DyTbNi2Sb2 (P63/mmc)

The starting structure is that of TbZnSn (P63/mmc), with the Tb on one of its sites replaced by Dy, Zn replaced by Ni, and Sn replaced by Sb.

VASP relaxed the atoms and the lattice in PBE, with PBE PAW potentials (Ni_pv, Sb, Tb_3, Dy_3), a 520 eV cutoff, Gaussian smearing of 0.1 eV and 7×7×2 k-points along the computed cell's own vectors. The spins are collinear and spin–orbit coupling is left out, so no moment has an orbital part. An atom's moment is the part within a sphere round it, so the atoms' moments needn't add up to the cell's.

Computing times, on virtual CPUs of a shared server
Method | k-points | Work | Runs | Total CPU time
PBE (VASP) | 7×7×2 | 1 cell of 12 atoms, relaxed | 7 | 7.2 h
A total includes any relaxation, mostly from another method's geometry, and further runs for band edges, spin states, other properties or references, whose cells and meshes can differ.

The 4f electrons of Tb are frozen in the core, as in Tb³⁺, so no computed moment includes theirs. By Hund's rules the free ion has 9 μB, from spin and orbit together, and a crystal's field can lower that. The 4f electrons of Dy are frozen in the core, as in Dy³⁺, so no computed moment includes theirs. By Hund's rules the free ion has 10 μB, from spin and orbit together, and a crystal's field can lower that. The PBE formation energy is against the pure elements, each relaxed by the same method, and has no fitted corrections. In a test on known compounds, such values lay typically 0.05 eV per atom from measured enthalpies, and over 0.18 in one case of ten. It doesn't show whether the crystal is stable against other compounds.

The crystal is hexagonal (P63/mmc). Its 12-atom cell in extended XYZ format, in Å:
12
Lattice="4.3151 0 0 -2.1575 3.737 0 0 0 15.7129" pbc="T T T"
Ni 2.158 1.246 13.388
Ni 2.158 1.246 10.181
Ni 0 2.491 2.325
Ni 0 2.491 5.532
Sb 2.158 1.246 1.881
Sb 2.158 1.246 5.975
Sb 0 2.491 13.832
Sb 0 2.491 9.737
Tb 0 0 7.856
Tb 0 0 0
Dy 0 0 11.785
Dy 0 0 3.928

Spin moments in μB, without the 4f electrons of Tb and Dy, in the same order of atoms:
PBE: 0.00 0.00 0.00 0.00 0.00 0.00 0.00 0.00 0.00 0.00 0.00 0.00

Property | Method and value
Net spin moment of the 12-atom cell, without the 4f electrons of Tb and Dy | PBE gives 0.00 μB
Formation energy | PBE gives −0.823 eV/atom
Volume | PBE gives 21.11 Å³ per atom

In PBE the state given has no atom with a moment of 0.1 μB or more, and no gap or one of under 0.1 eV. Its spins started with sizes of 1.5 μB on Ni. The crystal was first relaxed from a start with parallel spins, and two other patterns of signs were then tried at that geometry. Both ended with much the same moments as the first. An order that wasn't tried may lie lower. The relaxation kept the symmetry of the atoms and their starting spins. Any distortions of under 0.02 Å were then averaged out.